Relaxed structures: C10HgMn2O10

Hydrostatic pressure was applied to C10HgMn2O10. The atoms and the lattice relaxed at each pressure.

C10HgMn2O10 (P-1), relaxed in optPBE-vdW (VASP):
{"group": "P-1", "cell": {"a": 6.214, "b": 6.245, "c": 9.457, "alpha": 96.11, "beta": 90.7, "gamma": 98.42}, "sites": [["C", "2i", 0.0285, 0.4357, 0.1917], ["C", "2i", 0.114, 0.1127, 0.3251], ["C", "2i", 0.225, 0.6814, 0.5902], ["C", "2i", 0.277, 0.0904, 0.7371], ["C", "2i", 0.3649, 0.7632, 0.8654], ["Hg", "1a", 0, 0, 0], ["Mn", "2i", 0.1341, 0.8127, 0.7548], ["O", "2i", 0.1283, 0.5943, 0.1587], ["O", "2i", 0.2687, 0.0668, 0.3776], ["O", "2i", 0.2792, 0.5933, 0.485], ["O", "2i", 0.3647, 0.2649, 0.7258], ["O", "2i", 0.488, 0.2681, 0.0665]]}

C10HgMn2O10 (P-1), at 1.5 GPa, relaxed in r2SCAN+rVV10 (our DFT code):
{"group": "P-1", "cell": {"a": 5.903, "b": 5.954, "c": 9.022, "alpha": 95.3, "beta": 92.04, "gamma": 97.83}, "sites": [["C", "2i", 0.0332, 0.4438, 0.1908], ["C", "2i", 0.1303, 0.1104, 0.3307], ["C", "2i", 0.2238, 0.6763, 0.5834], ["C", "2i", 0.2761, 0.0993, 0.7344], ["C", "2i", 0.3741, 0.762, 0.8682], ["Hg", "1a", 0, 0, 0], ["Mn", "2i", 0.1316, 0.8117, 0.7516], ["O", "2i", 0.1352, 0.6063, 0.1547], ["O", "2i", 0.28, 0.5848, 0.4765], ["O", "2i", 0.2944, 0.0623, 0.3832], ["O", "2i", 0.3656, 0.28, 0.7251], ["O", "2i", 0.4716, 0.2688, 0.0593]]}

C10HgMn2O10 (P-1), at 1.5 GPa, relaxed in rVV10 (our DFT code):
{"group": "P-1", "cell": {"a": 5.953, "b": 6.004, "c": 9.165, "alpha": 94.96, "beta": 92.17, "gamma": 98.3}, "sites": [["C", "2i", 0.0356, 0.4476, 0.1927], ["C", "2i", 0.1274, 0.1106, 0.3328], ["C", "2i", 0.227, 0.6752, 0.5836], ["C", "2i", 0.2823, 0.0994, 0.7339], ["C", "2i", 0.3755, 0.7578, 0.8687], ["Hg", "1a", 0, 0, 0], ["Mn", "2i", 0.1338, 0.8101, 0.7511], ["O", "2i", 0.1398, 0.6105, 0.1576], ["O", "2i", 0.283, 0.5845, 0.4777], ["O", "2i", 0.2902, 0.0618, 0.3864], ["O", "2i", 0.3732, 0.2803, 0.7242], ["O", "2i", 0.4717, 0.2749, 0.0586]]}

C10HgMn2O10 (P-1), at 1.5 GPa, relaxed in optPBE-vdW (VASP):
{"group": "P-1", "cell": {"a": 6.011, "b": 6.061, "c": 9.22, "alpha": 95.4, "beta": 91.67, "gamma": 98.27}, "sites": [["C", "2i", 0.0343, 0.4431, 0.1926], ["C", "2i", 0.1243, 0.1108, 0.3305], ["C", "2i", 0.2255, 0.6771, 0.5856], ["C", "2i", 0.2792, 0.0967, 0.7349], ["C", "2i", 0.3709, 0.7599, 0.8674], ["Hg", "1a", 0, 0, 0], ["Mn", "2i", 0.1327, 0.8114, 0.7521], ["O", "2i", 0.1376, 0.6057, 0.158], ["O", "2i", 0.2817, 0.586, 0.4794], ["O", "2i", 0.2856, 0.0626, 0.3841], ["O", "2i", 0.3694, 0.2768, 0.7249], ["O", "2i", 0.477, 0.2726, 0.0609]]}

C10HgMn2O10 (P-1), at 3 GPa, relaxed in r2SCAN+rVV10 (our DFT code):
{"group": "P-1", "cell": {"a": 5.795, "b": 5.856, "c": 8.885, "alpha": 94.92, "beta": 92.54, "gamma": 97.67}, "sites": [["C", "2i", 0.0358, 0.4472, 0.1912], ["C", "2i", 0.1351, 0.1087, 0.3341], ["C", "2i", 0.2249, 0.6738, 0.5807], ["C", "2i", 0.2781, 0.1027, 0.7332], ["C", "2i", 0.3778, 0.7599, 0.8694], ["Hg", "1a", 0, 0, 0], ["Mn", "2i", 0.1315, 0.8112, 0.75], ["O", "2i", 0.14, 0.6116, 0.1542], ["O", "2i", 0.2823, 0.5801, 0.4732], ["O", "2i", 0.3027, 0.0592, 0.3876], ["O", "2i", 0.3695, 0.2862, 0.7247], ["O", "2i", 0.4653, 0.272, 0.0558]]}

C10HgMn2O10 (P-1), at 3 GPa, relaxed in rVV10 (our DFT code):
{"group": "P-1", "cell": {"a": 5.84, "b": 5.903, "c": 9.017, "alpha": 94.59, "beta": 92.78, "gamma": 98.03}, "sites": [["C", "2i", 0.0383, 0.4506, 0.1929], ["C", "2i", 0.1339, 0.1089, 0.3359], ["C", "2i", 0.2271, 0.6729, 0.5808], ["C", "2i", 0.2828, 0.103, 0.7326], ["C", "2i", 0.3791, 0.7564, 0.8701], ["Hg", "1a", 0, 0, 0], ["Mn", "2i", 0.1329, 0.8098, 0.7495], ["O", "2i", 0.1446, 0.6154, 0.1567], ["O", "2i", 0.2843, 0.5801, 0.4742], ["O", "2i", 0.3009, 0.0589, 0.39], ["O", "2i", 0.3751, 0.2869, 0.7239], ["O", "2i", 0.4651, 0.2771, 0.0547]]}

C10HgMn2O10 (P-1), at 3 GPa, relaxed in optPBE-vdW (VASP):
{"group": "P-1", "cell": {"a": 5.889, "b": 5.951, "c": 9.062, "alpha": 94.89, "beta": 92.44, "gamma": 98.02}, "sites": [["C", "2i", 0.0372, 0.4462, 0.1926], ["C", "2i", 0.1321, 0.1092, 0.3336], ["C", "2i", 0.2249, 0.6753, 0.5828], ["C", "2i", 0.2792, 0.1013, 0.7335], ["C", "2i", 0.375, 0.7589, 0.8688], ["Hg", "1a", 0, 0, 0], ["Mn", "2i", 0.1315, 0.8115, 0.7506], ["O", "2i", 0.1425, 0.6111, 0.1568], ["O", "2i", 0.282, 0.5819, 0.476], ["O", "2i", 0.2986, 0.0603, 0.3877], ["O", "2i", 0.3709, 0.2847, 0.7243], ["O", "2i", 0.4693, 0.2746, 0.057]]}

C10HgMn2O10 (P-1), at 4.5 GPa, relaxed in r2SCAN+rVV10 (our DFT code):
{"group": "P-1", "cell": {"a": 5.723, "b": 5.782, "c": 8.775, "alpha": 94.59, "beta": 92.91, "gamma": 97.64}, "sites": [["C", "2i", 0.0382, 0.4496, 0.1913], ["C", "2i", 0.1396, 0.1076, 0.3361], ["C", "2i", 0.2247, 0.6725, 0.5786], ["C", "2i", 0.2783, 0.1058, 0.7323], ["C", "2i", 0.3801, 0.759, 0.87], ["Hg", "1a", 0, 0, 0], ["Mn", "2i", 0.1306, 0.8111, 0.7488], ["O", "2i", 0.1442, 0.6156, 0.1534], ["O", "2i", 0.2835, 0.5773, 0.4708], ["O", "2i", 0.3103, 0.0574, 0.3897], ["O", "2i", 0.3711, 0.2917, 0.7247], ["O", "2i", 0.4608, 0.2736, 0.0539]]}

C10HgMn2O10 (P-1), at 4.5 GPa, relaxed in rVV10 (our DFT code):
{"group": "P-1", "cell": {"a": 5.764, "b": 5.827, "c": 8.903, "alpha": 94.33, "beta": 93.12, "gamma": 97.88}, "sites": [["C", "2i", 0.0403, 0.4528, 0.1927], ["C", "2i", 0.1387, 0.1077, 0.3377], ["C", "2i", 0.2267, 0.6714, 0.5785], ["C", "2i", 0.2825, 0.106, 0.7317], ["C", "2i", 0.3814, 0.7558, 0.8708], ["Hg", "1a", 0, 0, 0], ["Mn", "2i", 0.132, 0.8097, 0.7483], ["O", "2i", 0.1483, 0.6189, 0.1555], ["O", "2i", 0.285, 0.5768, 0.4714], ["O", "2i", 0.309, 0.0569, 0.3919], ["O", "2i", 0.376, 0.2923, 0.724], ["O", "2i", 0.4605, 0.2781, 0.0524]]}

C10HgMn2O10 (P-1), at 4.5 GPa, relaxed in optPBE-vdW (VASP):
{"group": "P-1", "cell": {"a": 5.805, "b": 5.87, "c": 8.941, "alpha": 94.65, "beta": 92.74, "gamma": 97.86}, "sites": [["C", "2i", 0.0385, 0.449, 0.1924], ["C", "2i", 0.136, 0.1081, 0.3356], ["C", "2i", 0.2252, 0.6732, 0.5802], ["C", "2i", 0.28, 0.104, 0.7325], ["C", "2i", 0.3784, 0.7578, 0.8696], ["Hg", "1a", 0, 0, 0], ["Mn", "2i", 0.1315, 0.811, 0.7494], ["O", "2i", 0.1453, 0.6154, 0.1555], ["O", "2i", 0.2829, 0.578, 0.4725], ["O", "2i", 0.3056, 0.0581, 0.3899], ["O", "2i", 0.3727, 0.2899, 0.7243], ["O", "2i", 0.4637, 0.2759, 0.0546]]}
